Relaxed structures: Sb2Te3

One point defect at a time was put into Sb2Te3: Sb vacancy; Sb-on-Te antisite (3-fold site); Te vacancy (6-fold site). The perfect cell has 35 atoms. Its lattice was held, and the atoms relaxed.

A neutral Sb-on-Te antisite (3-fold site) in Sb2Te3 (R-3m), 35-atom cell, relaxed in PBE+D3(BJ):
{"group": "R3", "cell": {"a": 11.311, "c": 29.846}, "sites": [["Sb", "3a", 0, 0, 0.1712], ["Sb", "3a", 0, 0, 0.3662], ["Sb", "3a", 0, 0, 0.9694], ["Sb", "9b", 0.0448, 0.8088, 0.8401], ["Sb", "9b", 0.0473, 0.8086, 0.6359], ["Sb", "9b", 0.1426, 0.4266, 0.1715], ["Sb", "9b", 0.1488, 0.4359, 0.9744], ["Te", "3a", 0, 0, 0.5709], ["Te", "3a", 0, 0, 0.7816], ["Te", "9b", 0.047, 0.8096, 0.0277], ["Te", "9b", 0.0477, 0.8104, 0.2377], ["Te", "9b", 0.048, 0.8101, 0.4472], ["Te", "9b", 0.1424, 0.4284, 0.5704], ["Te", "9b", 0.143, 0.4279, 0.7811], ["Te", "9b", 0.1437, 0.4294, 0.361]]}
